Crystal record: MgPbS2 (P63mc)

MgPbS2 was modelled from CdSnS2 (P63mc; itself made from InSe by substitution) by replacing Cd by Mg, then replacing Sn by Pb.

Method
r2SCAN+rVV10: meta-GGA DFT (our DFT code), gave the structure
HSE06: hybrid DFT (our DFT code), at the r2SCAN+rVV10 geometry
rVV10: plane-wave DFT (our DFT code), relaxed for itself

Computing times, on virtual CPUs of a shared AMD EPYC server
Method | k-points | One run
r2SCAN+rVV10 (our DFT code) | 7×7×2 | 38 s on 1 CPU
r2SCAN+rVV10 (VASP) | 7×7×2 | not given
rVV10 (our DFT code) | 7×7×2 | 36 s on 1 CPU
r2SCAN+rVV10+SOC (our DFT code) | 7×7×2 | 43 s on 2 CPUs
SCAN+rVV10 (VASP) | 7×7×2 | not given
HSE06 (our DFT code) | 4×4×1 | 33 s on 1 CPU
r2SCAN0 (our DFT code) | 4×4×1 | 55 s on 1 CPU
One run is the wall time to compute the 8-atom cell from scratch, at fixed geometry with those k-points, plus any analysis of its bands, orbitals and charges, which differs between methods.

Spin-orbit coupling is left out of the properties listed below, though the crystal holds Pb. The formation energy's elemental references include the S8 molecule.

Structure
The crystal is hexagonal (P63mc). Its primitive cell in JSON:
{"lattice_angstrom": [[3.9863, 0.0, 0.0], [-1.9932, 3.4523, 0.0], [0.0, 0.0, 14.7913]], "species": ["S", "S", "S", "S", "Mg", "Mg", "Pb", "Pb"], "fractional": [[0.3333, 0.6667, 0.5728], [0.6667, 0.3333, 0.0728], [0.6667, 0.3333, 0.3475], [0.3333, 0.6667, 0.8475], [0.3333, 0.6667, 0.4057], [0.6667, 0.3333, 0.9057], [0.6667, 0.3333, 0.6741], [0.3333, 0.6667, 0.1741]]}

Properties
Band gap (eV): r2SCAN+rVV10 gives 1.89, HSE06 gives 2.28, rVV10 gives 1.53
Formation energy (eV/atom): r2SCAN+rVV10 gives −1.107, rVV10 gives −1.033
Volume per atom (Å³): r2SCAN+rVV10 gives 25.44, rVV10 gives 26.29
Bulk modulus (GPa): rVV10 gives 42

In r2SCAN+rVV10 the gap is indirect; the valence edge is mainly S p. r2SCAN0 typically makes a semiconductor's gap 0.7 eV too wide. The hybrid r2SCAN0 in our DFT code disagrees on the band gap, giving 3.12 eV.

Stability
At 0 K, r2SCAN+rVV10 finds no imaginary vibration at the zone centre.